Crystal record: CdMg3O4 (Cm)

This crystal was modelled from CdZn3O4 (Cm; itself made from MgZn3O4 by substitution) by replacing Zn by Mg.

How was it computed?
The geometry is from PBE (VASP, 520 eV cutoff) under symmetry constraints. Values from the machine-learned potential SevenNet-0 follow a separate relaxation.

Computing times, on virtual CPUs of a shared server
Method | k-points | One run
PBE (VASP) | 8×5×8 | 2.4 min on 1 CPU
SevenNet-0 | n/a | under 1 s on 1 CPU
One run is the wall time to compute the 8-atom cell from scratch, at fixed geometry with those k-points, plus any analysis of its bands, orbitals and charges, which differs between methods.

Where are the atoms?
The crystal is monoclinic (Cm). Its primitive cell in POSCAR format:
CdMg3O4
1.0
0 3.3732 0
-2.7783 0 5.1732
6.111 -1.6866 -0.0123
O Mg Cd
4 3 1
Direct
0.0424 0.7125 0.0849
0.5617 0.2234 0.1233
0.8239 0.1808 0.6477
0.3084 0.6195 0.6169
0.7517 0.4159 0.5034
0.4949 0.8299 0.9898
0.0069 0.339 0.0138
0.2481 0.9169 0.4962

Mg has 4 O at 1.96 to 2.05 Å; Cd has 4 O at 2.18 to 2.21 Å.

What does the calculation predict?
Property | PBE | SevenNet-0
Band gap (eV) | 1.80 | n/a
Formation energy (eV/atom) | −2.220 | −2.226
Volume per atom (Å³) | 13.32 | 13.38
Bulk modulus (GPa) | n/a | 106
Harmonic-mean electron mass (m_e) | 0.286 | n/a

In PBE the gap is nearly direct; the valence edge is mainly O p; the conduction edge is mainly O s and Cd s.

What is known of its stability?
At 0 K, SevenNet-0 finds no imaginary vibration in a supercell of 16 atoms.